Relaxed structures: Ni5CuSb2

The Cu and Sb atoms of Ni5CuSb2 were arranged in different patterns on the sites that they share. All patterns used one cell of 16 atoms with 6 of these sites, and the atoms and the lattice relaxed.

Ni5CuSb2 (R-3m), R-3m order with 100% unlike pairs, relaxed in r2SCAN:
{"group": "R-3m", "cell": {"a": 4.162, "c": 20.471}, "sites": [["Cu", "3a", 0, 0, 0], ["Ni", "3b", 0, 0, 0.5], ["Ni", "6c", 0, 0, 0.1239], ["Ni", "6c", 0, 0, 0.3737], ["Sb", "6c", 0, 0, 0.2479]]}

Ni5CuSb2 (R-3m), R-3m order with 100% unlike pairs, relaxed in PBEsol:
{"group": "R-3m", "cell": {"a": 4.148, "c": 20.39}, "sites": [["Cu", "3a", 0, 0, 0], ["Ni", "3b", 0, 0, 0.5], ["Ni", "6c", 0, 0, 0.1236], ["Ni", "6c", 0, 0, 0.3735], ["Sb", "6c", 0, 0, 0.2478]]}

Ni5CuSb2 (R3m), R3m order with 75% unlike pairs, unstable to distortion according to a learned potential, relaxed in PBEsol:
{"group": "R3m", "cell": {"a": 4.129, "c": 42.017}, "sites": [["Cu", "3a", 0, 0, 0.8803], ["Cu", "3a", 0, 0, 0.9972], ["Ni", "3a", 0, 0, 0.056], ["Ni", "3a", 0, 0, 0.1934], ["Ni", "3a", 0, 0, 0.2508], ["Ni", "3a", 0, 0, 0.3131], ["Ni", "3a", 0, 0, 0.4376], ["Ni", "3a", 0, 0, 0.566], ["Ni", "3a", 0, 0, 0.6857], ["Ni", "3a", 0, 0, 0.7483], ["Ni", "3a", 0, 0, 0.8122], ["Ni", "3a", 0, 0, 0.9371], ["Sb", "3a", 0, 0, 0.1161], ["Sb", "3a", 0, 0, 0.3749], ["Sb", "3a", 0, 0, 0.5069], ["Sb", "3a", 0, 0, 0.6246]]}

Ni5CuSb2 (R-3m), R-3m order with 50% unlike pairs, unstable to distortion according to a learned potential, relaxed in r2SCAN:
{"group": "R-3m", "cell": {"a": 4.117, "c": 43.845}, "sites": [["Cu", "6c", 0, 0, 0.1305], ["Ni", "3a", 0, 0, 0], ["Ni", "3b", 0, 0, 0.5], ["Ni", "6c", 0, 0, 0.0632], ["Ni", "6c", 0, 0, 0.1843], ["Ni", "6c", 0, 0, 0.3018], ["Ni", "6c", 0, 0, 0.4457], ["Sb", "6c", 0, 0, 0.2416], ["Sb", "6c", 0, 0, 0.3635]]}

Ni5CuSb2 (R-3m), R-3m order with 50% unlike pairs, unstable to distortion according to a learned potential, relaxed in PBEsol:
{"group": "R-3m", "cell": {"a": 4.113, "c": 43.189}, "sites": [["Cu", "6c", 0, 0, 0.1297], ["Ni", "3a", 0, 0, 0], ["Ni", "3b", 0, 0, 0.5], ["Ni", "6c", 0, 0, 0.0635], ["Ni", "6c", 0, 0, 0.1841], ["Ni", "6c", 0, 0, 0.3028], ["Ni", "6c", 0, 0, 0.4447], ["Sb", "6c", 0, 0, 0.2419], ["Sb", "6c", 0, 0, 0.3646]]}

Ni5CuSb2 (R3m), R3m order with 25% unlike pairs, unstable to distortion according to a learned potential, relaxed in r2SCAN:
{"group": "R3m", "cell": {"a": 4.065, "c": 45.671}, "sites": [["Cu", "3a", 0, 0, 0.0032], ["Cu", "3a", 0, 0, 0.3709], ["Ni", "3a", 0, 0, 0.0547], ["Ni", "3a", 0, 0, 0.202], ["Ni", "3a", 0, 0, 0.2597], ["Ni", "3a", 0, 0, 0.3175], ["Ni", "3a", 0, 0, 0.4239], ["Ni", "3a", 0, 0, 0.5743], ["Ni", "3a", 0, 0, 0.6864], ["Ni", "3a", 0, 0, 0.7382], ["Ni", "3a", 0, 0, 0.796], ["Ni", "3a", 0, 0, 0.9457], ["Sb", "3a", 0, 0, 0.109], ["Sb", "3a", 0, 0, 0.4989], ["Sb", "3a", 0, 0, 0.6302], ["Sb", "3a", 0, 0, 0.8894]]}

Ni5CuSb2 (R3m), R3m order with 25% unlike pairs, unstable to distortion according to a learned potential, relaxed in PBEsol:
{"group": "R3m", "cell": {"a": 4.068, "c": 44.875}, "sites": [["Cu", "3a", 0, 0, 0.6283], ["Cu", "3a", 0, 0, 0.9971], ["Ni", "3a", 0, 0, 0.0546], ["Ni", "3a", 0, 0, 0.2037], ["Ni", "3a", 0, 0, 0.2612], ["Ni", "3a", 0, 0, 0.3137], ["Ni", "3a", 0, 0, 0.4282], ["Ni", "3a", 0, 0, 0.5741], ["Ni", "3a", 0, 0, 0.6824], ["Ni", "3a", 0, 0, 0.7406], ["Ni", "3a", 0, 0, 0.7981], ["Ni", "3a", 0, 0, 0.9449], ["Sb", "3a", 0, 0, 0.1116], ["Sb", "3a", 0, 0, 0.3707], ["Sb", "3a", 0, 0, 0.501], ["Sb", "3a", 0, 0, 0.8899]]}
